Crystal record: YHo3N4 (Pm-3m)

This crystal was derived from HoN (Fm-3m) by replacing 25% of the Ho by Y in an ordered pattern.

We optimised the atoms and lattice with plane-wave PBEsol, keeping the symmetry. We then ran the hybrid HSEsol on the result. For comparison we relaxed it with the machine-learned potential PET-OMat-S.

Computing times, on virtual CPUs of a shared Intel Xeon (Granite Rapids) server
Method | k-points | One run
PBEsol | 7×7×7 | 80 s on 1 CPU
HSEsol | 4×4×4 | 2.7 min on 2 CPUs
PET-OMat-S | n/a | under 1 s on 1 CPU
One run is the wall time to compute the 8-atom cell from scratch, at fixed geometry with those k-points, plus any analysis of its bands, orbitals and charges, which differs between methods.

PBEsol: Without U the 4f levels lie too near the Fermi level. HSEsol: An open 4f shell can settle in one of several states, which need not be the lowest. Bulk YHo3N4 was computed with parallel spins. At its relaxed geometry under PBEsol, the lower of two antiparallel starts ends within 15 meV per magnetic atom, so the true order is left open.

The crystal is cubic (Pm-3m). Its primitive cell in fractional coordinates:
a, b, c = 4.819, 4.819, 4.819 Å; α, β, γ = 90°, 90°, 90°
N 0.5 0.5 0.5
N 0.5 0 0
N 0 0.5 0
N 0 0 0.5
Y 0 0 0
Ho 0 0.5 0.5
Ho 0.5 0 0.5
Ho 0.5 0.5 0

Y has 6 N at 2.41 Å; Ho has 6 N at 2.41 Å.

Band gap (eV): PBEsol gives 0.00, HSEsol gives 0.49
Formation energy (eV/atom): PBEsol gives −1.741, PET-OMat-S gives −1.803
Spin moment per atom (μB): PBEsol gives 1.51, HSEsol gives 1.50
Volume per atom (Å³): PBEsol gives 13.99, PET-OMat-S gives 14.55
Bulk modulus (GPa): PET-OMat-S gives 157

It has no band gap in PBEsol.

At 0 K, PET-OMat-S finds no imaginary vibration in a supercell of 64 atoms.